Trigonal CrFeO3 from first principles

The starting structure is that of Fe2O3 (R-3c), with 1/2 of the Fe replaced by Cr in one ordered arrangement.

How was it computed?
VASP relaxed the cell in PBEsol, with PBE PAW potentials (O, Cr_pv, Fe), a 520 eV cutoff, Gaussian smearing of 0.02 eV. That geometry also served for the hybrid HSEsol (VASP).

Computing times, on virtual CPUs of a shared server
Method | k-points | One run
PBEsol (VASP) | 6×6×6 | not given
rSCAN (GPAW) | 6×6×6 | 6.9 min on 8 CPUs
HSEsol (VASP) | 3×3×3 | not given
One run is the wall time to compute the 10-atom cell from scratch, at fixed geometry with those k-points, plus any analysis of its bands, orbitals and charges, which differs between methods.

The HSEsol k-mesh misses a band edge, which was reached by a step of 0.11 eV along the PBEsol bands. Bulk CrFeO3 was computed with one antiparallel order, which can lower its symmetry. At its relaxed geometry under PBEsol, the parallel order ends about 200 meV per magnetic atom higher, and no other order was tried. A review of the runs doubts the band gap from HSEsol (VASP), as the step to a band edge, which was taken from another method's bands, may not hold here.

Where are the atoms?
The crystal is trigonal (R32). Its primitive cell in extended XYZ format, in Å:
10
Lattice="-4.4976 0 -2.8481 -4.4976 -2.4665 1.4241 -4.4976 2.4665 1.4241" pbc="T T T"
O -8.995 0.893 -1.424
O -8.995 0.787 1.486
O -6.746 -0.75 -1.299
O -6.746 -0.75 1.299
O -6.746 1.5 0
O -8.995 -1.68 -0.062
Cr -8.066 0 0
Cr -5.426 0 0
Fe -12.108 0 0
Fe -1.385 0 0

What is known of its stability?
At 0 K, the machine-learned potential PET-OMat-S finds no imaginary vibration in a supercell of 80 atoms.

What does the calculation predict?
Property | PBEsol | HSEsol
Band gap (eV) | 0.26 | 2.94
Formation energy (eV/atom) | −1.660 | n/a
Volume per atom (Å³) | 9.48 | n/a

The PBEsol gap is so narrow that the bands may be crossed or inverted. The machine-learned potential PET-OMat-S disagrees on the volume per atom, giving 10.44 Å³. Local-orbital PBE in the program CP2K has no result, as it didn't converge within the allowed steps.

What has been measured?
The measured band gap is 1.67 eV (Rajesh kumar et al., 2019; on samples of about this composition whose sites are disordered), while HSEsol gives 2.94 eV.